Tetragonal Fe4Co2SiGe from first principles

Fe4Co2SiGe was derived from Fe2CoGe (F-43m) by making a 1 + 1 superlattice of Ge and Si (110) planes.

How was it computed?
We optimised the atoms and lattice with plane-wave r2SCAN in VASP, keeping the symmetry. For comparison we relaxed it with PBEsol (VASP) and the machine-learned potential PET-OMat-S.

Computing times, on virtual CPUs of a shared Intel Xeon server
Method | k-points | One run
r2SCAN (VASP) | 10×10×7 | not given
PBEsol (VASP) | 10×10×7 | not given
OFR2 (VASP) | 10×10×7 | not given
LAK (VASP) | 10×10×7 | not given
PET-OMat-S | n/a | under 1 s on 1 CPU
PBEsol+DMFT (w2dynamics) | 12×12×8 | 12 min on 16 CPUs
One run is the wall time to compute the 8-atom cell from scratch, at fixed geometry with those k-points, plus any analysis of its bands, orbitals and charges, which differs between methods. DMFT's k-points and times are for primitive cells, which can have fewer atoms, and one run covers its bands and all the iterations of its loop.

r2SCAN tends to overstate a metal's moments. Optical values are for the mean permittivity over polarisations, from direct transitions, broadened by 0.1 eV or more, and lack excitons, local fields and phonons. They have a k-mesh of their own (14×14×10), which can leave them a few per cent off. Free electrons have Gaussian fillings of 0.2 eV here, and an assumed damping of 0.1 eV. In tests on known metals, the reflectance of orange or red light was typically 5 points off, but up to 30 in coloured ones such as copper and gold. The spins were started parallel, and another order may lie lower.

Where are the atoms?
The crystal is tetragonal (P-4m2). Its primitive cell in extended XYZ format, in Å:
8
Lattice="0 0 -3.979 0 -3.979 0 -5.6311 0 0" pbc="T T T"
Fe -0.027 0 0
Fe -2.788 -1.989 -1.989
Fe -4.223 -1.989 0
Fe -1.408 0 -1.989
Co -2.785 0 0
Co -0.031 -1.989 -1.989
Si -1.408 -1.989 0
Ge -4.223 0 -1.989

What is known of its stability?
At 0 K, PET-OMat-S finds no imaginary vibration in a supercell of 64 atoms.

What does the calculation predict?
Formation energy (eV/atom): r2SCAN gives −0.220, PBEsol gives −0.315, PET-OMat-S gives −0.268
Spin moment per atom (μB): r2SCAN gives 1.38, PBEsol gives 1.23
Volume per atom (Å³): r2SCAN gives 11.14, PBEsol gives 10.88, PET-OMat-S gives 11.37
Reflectance at 589 nm (%): r2SCAN gives 60.9, PBEsol gives 62.7
Refractive index at 589 nm: r2SCAN gives 3.26, PBEsol gives 3.15

It has no band gap in r2SCAN, and the states at the Fermi level are mainly Fe d and Co d. In GPAW, PBEsol gives a reflectance at 589 nm of 57.3% (while in VASP it gives 62.7%). Dynamical mean-field theory (PBEsol+DMFT in w2dynamics; U = 7.3 eV and J = 0.88 eV on Co d; U = 6.6 eV and J = 0.82 eV on Fe d) describes the paramagnet at 600 K. Such results depend on U and J. The paramagnet is a bad metal, in which d electrons of Fe scatter too strongly to form quasiparticles, so it has no mass enhancement. It has unscreened d moments of up to 2.5 μB.